Gd2Ni8SnGe (Immm)

Gd2Ni8SnGe was derived from GdNi4Si (Cmmm) by replacing 50% of the Si by Ge in an ordered pattern, then replacing Si by Sn.

Method
PBEsol: plane-wave DFT, gave the structure
HSE06: hybrid DFT, at the PBEsol geometry
PET-OMat-S: machine-learned potential, relaxed for itself

Computing times, on virtual CPUs of a shared AMD EPYC server
Method | k-points | One run
PBEsol | 7×7×7 | 1.8 min on 2 CPUs
r2SCAN | 7×7×7 | 1.9 min on 2 CPUs
HSE06 | 7×7×7 | 4.2 min on 16 CPUs
PET-OMat-S | n/a | under 1 s on 1 CPU
One run is the wall time to compute the 12-atom cell from scratch, at fixed geometry with those k-points, plus any analysis of its bands, orbitals and charges, which differs between methods.

PBEsol: Without U the 4f levels lie too near the Fermi level. HSE06: An open 4f shell can settle in one of several states, which need not be the lowest. HSE06 tends to make a metal's bands too wide and its moments too large, so a GGA is often nearer to measurement. The density of states is a broadened average over interpolated bands, and can be 20% or more from the value at the Fermi level itself. Bulk Gd2Ni8SnGe was computed with parallel spins. At its relaxed geometry under PBEsol, the lower of two antiparallel starts ends within 15 meV per magnetic atom, so the true order is left open.

Structure
data_Gd2Ni8SnGe
_symmetry_space_group_name_H-M 'Immm'
_symmetry_Int_Tables_number 71
_cell_length_a 4.976
_cell_length_b 8.065
_cell_length_c 8.523
_cell_angle_alpha 90
_cell_angle_beta 90
_cell_angle_gamma 90
loop_
_atom_site_label
_atom_site_fract_x
_atom_site_fract_y
_atom_site_fract_z
Ge1 0 0 0.5
Sn1 0.5 0 0
Ni1 0.2507 0 0.2602
Ni2 0 0.2471 0.3235
Gd1 0 0.2598 0

Stability
At 0 K, PET-OMat-S finds no imaginary vibration in a supercell of 24 atoms.

Properties
Property | PBEsol | HSE06 | PET-OMat-S
Formation energy (eV/atom) | −0.464 | n/a | −0.417
Spin moment per atom (μB) | 1.18 | 1.36 | n/a
Volume per atom (Å³) | 14.25 | n/a | 14.84
Bulk modulus (GPa) | n/a | n/a | 131
Density of states within 0.4 eV of E_F (states/eV per atom) | 0.73 | 0.44 | n/a

It has no band gap in PBEsol, and the states at the Fermi level are mainly Ni d. It has none in HSE06 either.